Relaxed structures: Ta4IrZn3

In Ta4IrZn3, every Zn atom was replaced by Mg, Cu, Ag or Cd. Each began in the structure of Ta4IrZn3, and the atoms and the lattice relaxed within its symmetry.

Ta4IrZn3 (Pmmm), relaxed in r2SCAN:
{"group": "Pmmm", "cell": {"a": 3.979, "b": 3.986, "c": 7.956}, "sites": [["Ir", "1f", 0.5, 0.5, 0], ["Ta", "1a", 0, 0, 0], ["Ta", "1c", 0, 0, 0.5], ["Ta", "2r", 0, 0.5, 0.2456], ["Zn", "1h", 0.5, 0.5, 0.5], ["Zn", "2s", 0.5, 0, 0.247]]}

Ta4IrZn3 (Pmmm), relaxed in HSE06:
{"group": "Pmmm", "cell": {"a": 3.996, "b": 4.009, "c": 7.939}, "sites": [["Ir", "1f", 0.5, 0.5, 0], ["Ta", "1a", 0, 0, 0], ["Ta", "1c", 0, 0, 0.5], ["Ta", "2s", 0.5, 0, 0.2437], ["Zn", "1h", 0.5, 0.5, 0.5], ["Zn", "2r", 0, 0.5, 0.2457]]}

Ta4IrMg3 (Pmmm), relaxed in HSE06:
{"group": "Pmmm", "cell": {"a": 4.426, "b": 4.748, "c": 6.651}, "sites": [["Ir", "1f", 0.5, 0.5, 0], ["Mg", "1h", 0.5, 0.5, 0.5], ["Mg", "2r", 0, 0.5, 0.2349], ["Ta", "1a", 0, 0, 0], ["Ta", "1c", 0, 0, 0.5], ["Ta", "2s", 0.5, 0, 0.238]]}

Ta4IrCu3 (Pmmm), relaxed in HSE06:
{"group": "Pmmm", "cell": {"a": 3.817, "b": 3.951, "c": 8.03}, "sites": [["Cu", "1h", 0.5, 0.5, 0.5], ["Cu", "2s", 0.5, 0, 0.2466], ["Ir", "1f", 0.5, 0.5, 0], ["Ta", "1a", 0, 0, 0], ["Ta", "1c", 0, 0, 0.5], ["Ta", "2r", 0, 0.5, 0.2526]]}

Ta4IrAg3 (Pmmm), relaxed in HSE06:
{"group": "Pmmm", "cell": {"a": 4.088, "b": 4.177, "c": 7.886}, "sites": [["Ag", "1h", 0.5, 0.5, 0.5], ["Ag", "2r", 0, 0.5, 0.2488], ["Ir", "1f", 0.5, 0.5, 0], ["Ta", "1a", 0, 0, 0], ["Ta", "1c", 0, 0, 0.5], ["Ta", "2s", 0.5, 0, 0.2371]]}

Ta4IrCd3 (Pmmm), relaxed in HSE06:
{"group": "Pmmm", "cell": {"a": 4.15, "b": 4.251, "c": 8.056}, "sites": [["Cd", "1h", 0.5, 0.5, 0.5], ["Cd", "2r", 0, 0.5, 0.2425], ["Ir", "1f", 0.5, 0.5, 0], ["Ta", "1a", 0, 0, 0], ["Ta", "1c", 0, 0, 0.5], ["Ta", "2s", 0.5, 0, 0.2321]]}

Ta4IrMg3 (Pmmm), held on the lattice of Ta4IrZn3, relaxed in r2SCAN:
{"group": "Pmmm", "cell": {"a": 3.979, "b": 3.986, "c": 7.956}, "sites": [["Ir", "1f", 0.5, 0.5, 0], ["Mg", "1h", 0.5, 0.5, 0.5], ["Mg", "2s", 0.5, 0, 0.2448], ["Ta", "1a", 0, 0, 0], ["Ta", "1c", 0, 0, 0.5], ["Ta", "2r", 0, 0.5, 0.239]]}

Ta4IrMg3 (Pmmm), held on the lattice of Ta4IrZn3, relaxed in PBEsol:
{"group": "Pmmm", "cell": {"a": 3.954, "b": 3.955, "c": 7.936}, "sites": [["Ir", "1f", 0.5, 0.5, 0], ["Mg", "1h", 0.5, 0.5, 0.5], ["Mg", "2r", 0, 0.5, 0.2454], ["Ta", "1a", 0, 0, 0], ["Ta", "1c", 0, 0, 0.5], ["Ta", "2s", 0.5, 0, 0.2391]]}

Ta4IrMg3 (Pmmm), held on the lattice of Ta4IrZn3, relaxed in HSE06:
{"group": "Pmmm", "cell": {"a": 3.998, "b": 4.01, "c": 7.934}, "sites": [["Ir", "1f", 0.5, 0.5, 0], ["Mg", "1h", 0.5, 0.5, 0.5], ["Mg", "2r", 0, 0.5, 0.2442], ["Ta", "1a", 0, 0, 0], ["Ta", "1c", 0, 0, 0.5], ["Ta", "2s", 0.5, 0, 0.2381]]}
